Relaxed structures: BaNiSb

Films of BaNiSb with (001) faces were cut to different thicknesses. Each has the bulk's composition, and bare surfaces. Indices refer to the conventional cell of the ordered crystal (P213). The in-plane lattice was held at the bulk's, and all atoms relaxed.

BaNiSb (P213), relaxed in PBEsol:
{"group": "P2_13", "cell": {"a": 6.824}, "sites": [["Ba", "4a", 0.112, 0.112, 0.112], ["Ni", "4a", 0.156, 0.344, 0.656], ["Sb", "4a", 0.0891, 0.5891, 0.9109]]}

The (001) surface of BaNiSb (P213), 3.4 Å film, relaxed in r2SCAN:
6
Lattice="6.9082 0 0 0 6.9082 0 0 0 15.1316" pbc="T T F"
Ba 0.679 3.116 6.516
Sb 4.133 3.535 7.249
Ni 2.406 5.181 7.566
Ni 5.86 5.181 7.566
Sb 0.679 6.827 7.882
Ba 4.133 0.338 8.616

The (001) surface of BaNiSb (P213), 3.4 Å film, relaxed in PBEsol:
6
Lattice="6.8239 0 0 0 6.8239 0 0 0 15.1316" pbc="T T F"
Ba 0.671 3.137 6.5
Sb 4.083 3.444 7.361
Ni 2.377 5.118 7.566
Ni 5.789 5.118 7.566
Sb 0.671 6.792 7.771
Ba 4.083 0.275 8.632

The (001) surface of BaNiSb (P213), 6.8 Å film, relaxed in r2SCAN:
12
Lattice="6.9082 0 0 0 6.9082 0 0 0 18.5437" pbc="T T F"
Ba 0.727 3.04 6.731
Sb 4.277 3.869 6.775
Ni 2.437 5.253 7.446
Ba 4.132 0.657 8.235
Sb 0.588 6.587 8.244
Ni 5.822 4.773 8.494
Ni 1.086 1.319 10.049
Sb 6.32 3.133 10.299
Ba 2.777 4.111 10.308
Ni 4.471 1.799 11.098
Sb 2.631 0.414 11.769
Ba 6.181 6.494 11.812

The (001) surface of BaNiSb (P213), 6.8 Å film, relaxed in PBEsol:
12
Lattice="6.8239 0 0 0 6.8239 0 0 0 18.5437" pbc="T T F"
Ba 0.734 3.006 6.809
Sb 4.24 3.785 6.765
Ni 2.453 5.194 7.494
Ba 4.066 0.654 8.257
Sb 0.581 6.505 8.27
Ni 5.701 4.741 8.501
Ni 1.123 1.329 10.042
Sb 6.243 3.093 10.274
Ba 2.758 4.066 10.287
Ni 4.371 1.782 11.05
Ba 6.09 6.418 11.734
Sb 2.583 0.373 11.779

The (001) surface of BaNiSb (P213), 10.2 Å film, relaxed in r2SCAN:
18
Lattice="6.9082 0 0 0 6.9082 0 0 0 21.9557" pbc="T T F"
Ba 0.719 2.961 6.645
Sb 4.29 3.828 6.753
Ni 2.434 5.254 7.236
Sb 0.553 6.449 8.132
Ba 4.173 0.607 8.221
Ni 5.859 4.563 8.597
Ni 1.014 1.179 9.952
Ba 2.698 4.135 10.167
Sb 6.205 2.891 10.37
Sb 2.75 0.563 11.586
Ba 6.152 6.227 11.789
Ni 4.468 2.275 12.004
Ni 2.405 5.799 13.359
Ba 0.719 2.847 13.735
Sb 4.007 3.914 13.824
Ni 5.888 5.109 14.72
Sb 0.836 6.535 15.203
Ba 4.173 0.493 15.31

The (001) surface of BaNiSb (P213), 10.2 Å film, relaxed in PBEsol:
18
Lattice="6.8239 0 0 0 6.8239 0 0 0 21.9557" pbc="T T F"
Ba 0.725 2.91 6.751
Sb 4.25 3.728 6.769
Ni 2.442 5.174 7.316
Sb 0.547 6.372 8.161
Ba 4.112 0.592 8.295
Ni 5.746 4.537 8.604
Ni 1.004 1.185 9.957
Ba 2.666 4.077 10.183
Sb 6.112 2.874 10.36
Sb 2.7 0.538 11.596
Ba 6.078 6.159 11.773
Ni 4.416 2.227 11.998
Ni 2.334 5.699 13.352
Ba 0.7 2.82 13.661
Sb 3.959 3.864 13.795
Ni 5.854 5.062 14.639
Ba 4.137 0.502 15.205
Sb 0.838 6.508 15.187

The (001) surface of BaNiSb (P213), 13.6 Å film, relaxed in r2SCAN:
24
Lattice="6.9082 0 0 0 6.9082 0 0 0 25.3678" pbc="T T F"
Ba 0.684 2.992 6.634
Sb 4.255 3.86 6.703
Ni 2.412 5.285 7.236
Sb 0.516 6.465 8.13
Ba 4.148 0.658 8.193
Ni 5.8 4.589 8.569
Ni 0.993 1.2 9.939
Ba 2.684 4.193 10.144
Sb 6.209 2.932 10.35
Sb 2.782 0.644 11.551
Ba 6.128 6.236 11.734
Ni 4.481 2.395 12.045
Ni 2.427 5.849 13.322
Ba 0.78 2.782 13.634
Sb 4.126 4.098 13.817
Sb 0.699 6.386 15.018
Ba 4.224 0.739 15.224
Ni 5.915 4.654 15.429
Ni 1.108 1.135 16.799
Sb 6.392 3.01 17.237
Ba 2.761 4.112 17.174
Ni 4.496 1.831 18.131
Sb 2.653 0.405 18.664
Ba 6.224 6.446 18.733

The (001) surface of BaNiSb (P213), 13.6 Å film, relaxed in PBEsol:
24
Lattice="6.8239 0 0 0 6.8239 0 0 0 25.3678" pbc="T T F"
Sb 4.231 3.76 6.73
Ba 0.707 2.946 6.769
Ni 2.447 5.209 7.349
Sb 0.526 6.381 8.182
Ba 4.107 0.653 8.292
Ni 5.686 4.569 8.597
Ni 0.986 1.204 9.96
Ba 2.666 4.142 10.191
Sb 6.134 2.924 10.362
Sb 2.739 0.634 11.573
Ba 6.059 6.175 11.755
Ni 4.444 2.347 12.052
Ni 2.38 5.759 13.316
Ba 0.765 2.763 13.612
Sb 4.085 4.046 13.794
Sb 0.69 6.336 15.006
Ba 4.158 0.73 15.177
Ni 5.838 4.616 15.407
Ni 1.138 1.157 16.771
Ba 2.717 4.065 17.076
Sb 6.298 2.969 17.186
Ni 4.377 1.797 18.019
Sb 2.593 0.348 18.638
Ba 6.116 6.357 18.598
